Relaxed structures: SiGe

In SiGe, a fraction x of the Si atoms was replaced by Sn. Every composition used one cell of 8 atoms with 4 of these sites, and the atoms and the lattice relaxed.

Sn3SiGe4 (P-43m), relaxed in PBEsol (VASP):
{"group": "P-43m", "cell": {"a": 5.963}, "sites": [["Ge", "4e", 0.2629, 0.2629, 0.7371], ["Si", "1b", 0.5, 0.5, 0.5], ["Sn", "3d", 0, 0, 0.5]]}
